Monoclinic Ca2Pd3RhGe2P2 from first principles

This crystal was built from CaRh2GeP (I4mm) by replacing 75% of the Rh by Pd in an ordered pattern.

Method
VASP relaxed the cell in r2SCAN, with PBE PAW potentials (P, Ca_sv, Ge_d, Rh_pv, Pd), a 500 eV cutoff, Gaussian smearing of 0.1 eV. A copy was also relaxed with the machine-learned potential MACE-MPA-0 and BEEF-vdW (VASP).

Computing times, on virtual CPUs of a shared Intel Xeon server
Method | k-points | One run
r2SCAN (VASP) | 7×6×7 | 3.6 min on 6 CPUs
BEEF-vdW (VASP) | 7×6×7 | 3.8 min on 8 CPUs
MACE-MPA-0 | n/a | under 1 s on 1 CPU
One run is the wall time to compute the 10-atom cell from scratch, at fixed geometry with those k-points, plus any analysis of its bands, orbitals and charges, which differs between methods.

The formation energy's elemental references include orthorhombic P. BEEF-vdW is a GGA with nonlocal correlation for dispersion forces, fitted with surface chemistry in mind. The density of states is a broadened average over interpolated bands, and can be 20% or more from the value at the Fermi level itself.

Properties
Property | Method and value
Formation energy (eV/atom) | r2SCAN gives −0.851, MACE-MPA-0 gives −0.806, BEEF-vdW gives −0.746
Volume per atom (Å³) | r2SCAN gives 17.45, MACE-MPA-0 gives 17.76, BEEF-vdW gives 18.14
Bulk modulus (GPa) | MACE-MPA-0 gives 88
Density of states within 0.4 eV of E_F (states/eV per atom) | r2SCAN gives 0.51, BEEF-vdW gives 0.55

It has no band gap in r2SCAN, and the states at the Fermi level are mainly Pd d and Rh d.

Stability
At 0 K, MACE-MPA-0 finds no imaginary vibration in a supercell of 80 atoms. Its r2SCAN energy of mixing from CaRh2GeP and CaPd2GeP in the I4mm structure is +22 meV/atom.

Structure
data_Ca2Pd3RhGe2P2
_symmetry_space_group_name_H-M 'C2'
_symmetry_Int_Tables_number 5
_cell_length_a 5.884
_cell_length_b 9.992
_cell_length_c 5.935
_cell_angle_alpha 90
_cell_angle_beta 90.09
_cell_angle_gamma 90
loop_
_atom_site_label
_atom_site_fract_x
_atom_site_fract_y
_atom_site_fract_z
P1 0.2427 0.1324 0.7434
Ca1 0.2477 0.2496 0.2462
Ge1 0.2551 0.3688 0.7433
Pd1 0 0.5074 0.5
Pd2 0 0.0043 0
Rh1 0 0.0081 0.5
Pd3 0 0.5073 0